Relaxed structures: SrCaAuSb

A uniaxial stress strained SrCaAuSb along [100]. Positive strain is tensile. Indices refer to the conventional cell of the ordered crystal (I-4m2). On the cubic axes of the simpler crystal in which Ca and Sr aren't told apart, [100] is of the type <110>. The atoms and the rest of the lattice relaxed, so that the only stress is the imposed one.

SrCaAuSb (F-43m), relaxed in r2SCAN+rVV10 (VASP):
{"group": "F-43m", "cell": {"a": 7.662}, "sites": [["Au", "4a", 0, 0, 0], ["Ca", "4d", 0.25, 0.25, 0.75], ["Sb", "4b", 0, 0, 0.5], ["Sr", "4c", 0.25, 0.25, 0.25]]}

SrCaAuSb (F-43m), -0.75% uniaxial strain along [100], relaxed in HSE06 (our DFT code):
{"group": "Imm2", "cell": {"a": 5.415, "b": 5.475, "c": 7.722}, "sites": [["Au", "2a", 0, 0, 0.9983], ["Ca", "2b", 0, 0.5, 0.2509], ["Sb", "2a", 0, 0, 0.5009], ["Sr", "2b", 0, 0.5, 0.7499]]}

SrCaAuSb (F-43m), -0.75% uniaxial strain along [100], relaxed in PBEsol (our DFT code):
{"group": "Imm2", "cell": {"a": 5.323, "b": 5.381, "c": 7.593}, "sites": [["Au", "2a", 0, 0, 0.9982], ["Ca", "2b", 0, 0.5, 0.251], ["Sb", "2a", 0, 0, 0.501], ["Sr", "2b", 0, 0.5, 0.7498]]}

SrCaAuSb (F-43m), -0.75% uniaxial strain along [100], relaxed in r2SCAN (our DFT code):
{"group": "Imm2", "cell": {"a": 5.399, "b": 5.463, "c": 7.7}, "sites": [["Au", "2a", 0, 0, 0.9979], ["Ca", "2b", 0, 0.5, 0.2512], ["Sb", "2a", 0, 0, 0.5011], ["Sr", "2b", 0, 0.5, 0.7498]]}

SrCaAuSb (F-43m), -0.75% uniaxial strain along [100], relaxed in LDA (GPAW):
{"group": "Imm2", "cell": {"a": 5.256, "b": 5.314, "c": 7.499}, "sites": [["Au", "2a", 0, 0, 0.998], ["Ca", "2b", 0, 0.5, 0.2511], ["Sb", "2a", 0, 0, 0.5011], ["Sr", "2b", 0, 0.5, 0.7498]]}

SrCaAuSb (F-43m), -0.75% uniaxial strain along [100], relaxed in r2SCAN+rVV10 (VASP):
{"group": "Imm2", "cell": {"a": 5.377, "b": 5.438, "c": 7.669}, "sites": [["Au", "2a", 0, 0, 0.9981], ["Ca", "2b", 0, 0.5, 0.2511], ["Sb", "2a", 0, 0, 0.501], ["Sr", "2b", 0, 0.5, 0.7498]]}

SrCaAuSb (F-43m), +0.75% uniaxial strain along [100], relaxed in HSE06 (our DFT code):
{"group": "Imm2", "cell": {"a": 5.436, "b": 5.497, "c": 7.711}, "sites": [["Au", "2a", 0, 0, 0.9983], ["Ca", "2b", 0, 0.5, 0.2508], ["Sb", "2a", 0, 0, 0.5009], ["Sr", "2b", 0, 0.5, 0.7499]]}

SrCaAuSb (F-43m), +0.75% uniaxial strain along [100], relaxed in PBEsol (our DFT code):
{"group": "Imm2", "cell": {"a": 5.344, "b": 5.403, "c": 7.577}, "sites": [["Au", "2a", 0, 0, 0.9982], ["Ca", "2b", 0, 0.5, 0.251], ["Sb", "2a", 0, 0, 0.501], ["Sr", "2b", 0, 0.5, 0.7498]]}

SrCaAuSb (F-43m), +0.75% uniaxial strain along [100], relaxed in r2SCAN (our DFT code):
{"group": "Imm2", "cell": {"a": 5.418, "b": 5.481, "c": 7.689}, "sites": [["Au", "2a", 0, 0, 0.9979], ["Ca", "2b", 0, 0.5, 0.2511], ["Sb", "2a", 0, 0, 0.5011], ["Sr", "2b", 0, 0.5, 0.7499]]}

SrCaAuSb (F-43m), +0.75% uniaxial strain along [100], relaxed in LDA (GPAW):
{"group": "Imm2", "cell": {"a": 5.278, "b": 5.336, "c": 7.481}, "sites": [["Au", "2a", 0, 0, 0.998], ["Ca", "2b", 0, 0.5, 0.2511], ["Sb", "2a", 0, 0, 0.5011], ["Sr", "2b", 0, 0.5, 0.7498]]}

SrCaAuSb (F-43m), +0.75% uniaxial strain along [100], relaxed in r2SCAN+rVV10 (VASP):
{"group": "Imm2", "cell": {"a": 5.397, "b": 5.459, "c": 7.656}, "sites": [["Au", "2a", 0, 0, 0.9981], ["Ca", "2b", 0, 0.5, 0.2511], ["Sb", "2a", 0, 0, 0.501], ["Sr", "2b", 0, 0.5, 0.7498]]}

SrCaAuSb (F-43m), +1.5% uniaxial strain along [100], relaxed in HSE06 (our DFT code):
{"group": "Imm2", "cell": {"a": 5.417, "b": 5.538, "c": 7.707}, "sites": [["Au", "2a", 0, 0, 0.9968], ["Ca", "2b", 0, 0.5, 0.2516], ["Sb", "2a", 0, 0, 0.5019], ["Sr", "2b", 0, 0.5, 0.7498]]}

SrCaAuSb (F-43m), +1.5% uniaxial strain along [100], relaxed in PBEsol (our DFT code):
{"group": "Imm2", "cell": {"a": 5.327, "b": 5.443, "c": 7.571}, "sites": [["Au", "2a", 0, 0, 0.9961], ["Ca", "2b", 0, 0.5, 0.252], ["Sb", "2a", 0, 0, 0.5021], ["Sr", "2b", 0, 0.5, 0.7497]]}

SrCaAuSb (F-43m), +1.5% uniaxial strain along [100], relaxed in r2SCAN (our DFT code):
{"group": "Imm2", "cell": {"a": 5.397, "b": 5.522, "c": 7.686}, "sites": [["Au", "2a", 0, 0, 0.9959], ["Ca", "2b", 0, 0.5, 0.2522], ["Sb", "2a", 0, 0, 0.5021], ["Sr", "2b", 0, 0.5, 0.7497]]}

SrCaAuSb (F-43m), +1.5% uniaxial strain along [100], relaxed in LDA (GPAW):
{"group": "Imm2", "cell": {"a": 5.261, "b": 5.375, "c": 7.475}, "sites": [["Au", "2a", 0, 0, 0.996], ["Ca", "2b", 0, 0.5, 0.2522], ["Sb", "2a", 0, 0, 0.5022], ["Sr", "2b", 0, 0.5, 0.7496]]}

SrCaAuSb (F-43m), +1.5% uniaxial strain along [100], relaxed in r2SCAN+rVV10 (VASP):
{"group": "Imm2", "cell": {"a": 5.377, "b": 5.499, "c": 7.653}, "sites": [["Au", "2a", 0, 0, 0.9963], ["Ca", "2b", 0, 0.5, 0.2521], ["Sb", "2a", 0, 0, 0.5019], ["Sr", "2b", 0, 0.5, 0.7497]]}

SrCaAuSb (F-43m), +1.5% uniaxial strain along [100], other dimensions held, relaxed in HSE06 (our DFT code):
{"group": "Imm2", "cell": {"a": 5.456, "b": 5.538, "c": 7.715}, "sites": [["Au", "2a", 0, 0, 0.9977], ["Ca", "2b", 0, 0.5, 0.2511], ["Sb", "2a", 0, 0, 0.5013], ["Sr", "2b", 0, 0.5, 0.7499]]}

SrCaAuSb (F-43m), +1.5% uniaxial strain along [100], other dimensions held, relaxed in PBEsol (our DFT code):
{"group": "Imm2", "cell": {"a": 5.363, "b": 5.443, "c": 7.584}, "sites": [["Au", "2a", 0, 0, 0.9973], ["Ca", "2b", 0, 0.5, 0.2514], ["Sb", "2a", 0, 0, 0.5015], ["Sr", "2b", 0, 0.5, 0.7498]]}

SrCaAuSb (F-43m), +1.5% uniaxial strain along [100], other dimensions held, relaxed in r2SCAN (our DFT code):
{"group": "Imm2", "cell": {"a": 5.44, "b": 5.522, "c": 7.694}, "sites": [["Au", "2a", 0, 0, 0.9973], ["Ca", "2b", 0, 0.5, 0.2514], ["Sb", "2a", 0, 0, 0.5014], ["Sr", "2b", 0, 0.5, 0.7498]]}

SrCaAuSb (F-43m), +1.5% uniaxial strain along [100], other dimensions held, relaxed in LDA (GPAW):
{"group": "Imm2", "cell": {"a": 5.296, "b": 5.375, "c": 7.49}, "sites": [["Au", "2a", 0, 0, 0.9971], ["Ca", "2b", 0, 0.5, 0.2515], ["Sb", "2a", 0, 0, 0.5016], ["Sr", "2b", 0, 0.5, 0.7498]]}

SrCaAuSb (F-43m), +1.5% uniaxial strain along [100], other dimensions held, relaxed in r2SCAN+rVV10 (VASP):
{"group": "Imm2", "cell": {"a": 5.418, "b": 5.499, "c": 7.662}, "sites": [["Au", "2a", 0, 0, 0.9974], ["Ca", "2b", 0, 0.5, 0.2514], ["Sb", "2a", 0, 0, 0.5014], ["Sr", "2b", 0, 0.5, 0.7498]]}
